Relaxed structures: K3SbSe4

In K3SbSe4, one Sb atom in 4 was replaced by Si, As or Sn. All runs used one cell of 32 atoms, in which the atoms and the lattice relaxed.

K3SbSe4 (R3c), relaxed in PBE (GPAW):
{"group": "R3c", "cell": {"a": 11.757, "c": 13.622}, "sites": [["K", "18b", 0.1351, 0.341, 0.34], ["Sb", "6a", 0, 0, 0.4979], ["Se", "6a", 0, 0, 0.182], ["Se", "18b", 0.197, 0.4333, 0.6038]]}

Si substituting for Sb in K3SbSe4 (R3c), 1 in 4, spin-polarized, relaxed in PBE (GPAW):
{"group": "R3", "cell": {"a": 11.802, "c": 26.785}, "sites": [["K", "9b", 0.0069, 0.4601, 0.7557], ["K", "9b", 0.0084, 0.5472, 0.5028], ["K", "9b", 0.0095, 0.4662, 0.2528], ["K", "9b", 0.011, 0.5461, 0.006], ["Sb", "3a", 0, 0, 0.25], ["Sb", "3a", 0, 0, 0.7473], ["Sb", "3a", 0, 0, 0.9993], ["Se", "3a", 0, 0, 0.0928], ["Se", "3a", 0, 0, 0.3439], ["Se", "3a", 0, 0, 0.5808], ["Se", "3a", 0, 0, 0.8409], ["Se", "9b", 0.0808, 0.8681, 0.4692], ["Se", "9b", 0.0933, 0.2321, 0.7166], ["Se", "9b", 0.0948, 0.2326, 0.2194], ["Se", "9b", 0.0958, 0.8634, 0.9684], ["Si", "3a", 0, 0, 0.4954]]}

As substituting for Sb in K3SbSe4 (R3c), 1 in 4, relaxed in PBE (GPAW):
{"group": "R3", "cell": {"a": 11.734, "c": 27.144}, "sites": [["As", "3a", 0, 0, 0.4992], ["K", "9b", 0.0063, 0.4671, 0.7539], ["K", "9b", 0.0072, 0.541, 0.5035], ["K", "9b", 0.0091, 0.5404, 0.0032], ["K", "9b", 0.0092, 0.4689, 0.253], ["Sb", "3a", 0, 0, 0.2489], ["Sb", "3a", 0, 0, 0.7487], ["Sb", "3a", 0, 0, 0.999], ["Se", "3a", 0, 0, 0.0913], ["Se", "3a", 0, 0, 0.3413], ["Se", "3a", 0, 0, 0.5859], ["Se", "3a", 0, 0, 0.8411], ["Se", "9b", 0.0903, 0.8709, 0.4704], ["Se", "9b", 0.0963, 0.2337, 0.2184], ["Se", "9b", 0.0968, 0.2336, 0.7183], ["Se", "9b", 0.0974, 0.8636, 0.9685]]}

Sn substituting for Sb in K3SbSe4 (R3c), 1 in 4, spin-polarized, relaxed in PBE (GPAW):
{"group": "R3", "cell": {"a": 11.803, "c": 26.99}, "sites": [["K", "9b", 0.0053, 0.4642, 0.7547], ["K", "9b", 0.0078, 0.5424, 0.0052], ["K", "9b", 0.0084, 0.5418, 0.5026], ["K", "9b", 0.0091, 0.4687, 0.2526], ["Sb", "3a", 0, 0, 0.2495], ["Sb", "3a", 0, 0, 0.7478], ["Sb", "3a", 0, 0, 0.999], ["Se", "3a", 0, 0, 0.092], ["Se", "3a", 0, 0, 0.3427], ["Se", "3a", 0, 0, 0.5918], ["Se", "3a", 0, 0, 0.8407], ["Se", "9b", 0.0938, 0.2323, 0.7174], ["Se", "9b", 0.0942, 0.8572, 0.4674], ["Se", "9b", 0.0967, 0.2326, 0.2192], ["Se", "9b", 0.0969, 0.8645, 0.9684], ["Sn", "3a", 0, 0, 0.497]]}
